Computed properties of NbV3Se8 (C2/m)

NbV3Se8 was modelled from NbV3O8 (C2/m; itself made from VO2 by substitution) by replacing O by Se.

The geometry is from PBEsol (VASP, 520 eV cutoff) under symmetry constraints. Single-point runs followed with LDA (our DFT code). Values from r2SCAN (our DFT code) follow a separate relaxation.

Computing times, on virtual CPUs of a shared Intel Xeon (Granite Rapids) server
Method | k-points | One run
PBEsol (VASP) | 5×5×6 | not given
LDA (our DFT code) | 5×5×6 | 2.9 min on 2 CPUs
r2SCAN (our DFT code) | 5×5×6 | 1.7 min on 8 CPUs
HSEsol (our DFT code) | 3×3×3 | 3.2 min on 6 CPUs
One run is the wall time to compute the 12-atom cell from scratch, at fixed geometry with those k-points, plus any analysis of its bands, orbitals and charges, which differs between methods.

The density of states is a broadened average over interpolated bands, and can be 20% or more from the value at the Fermi level itself. Bulk NbV3Se8 was computed with parallel spins. At its relaxed geometry under PBEsol, one antiparallel start ends about 60 meV per magnetic atom higher, and no other order was tried.

Formation energy (eV/atom): PBEsol gives −0.650
Spin moment per atom (μB): PBEsol gives 0.30, r2SCAN gives 0.35, LDA gives 0.27
Volume per atom (Å³): PBEsol gives 19.14, r2SCAN gives 20.45
Density of states within 0.4 eV of E_F (states/eV per atom): PBEsol gives 0.58, r2SCAN gives 0.43, LDA gives 0.68

It has no band gap in PBEsol.

The crystal is monoclinic, C2/m (No. 12), with a = 10.948 Å, b = 6.674 Å, c = 6.287 Å, β = 90.2°. Its sites are Se 8j (0.1471, 0.244, 0.351), 4i (0.1068, 0, 0.854), 4i (0.3935, 0, 0.139); V 4e (1/4, 1/4, 0), 2c (0, 0, 1/2); Nb 2d (0, 1/2, 1/2).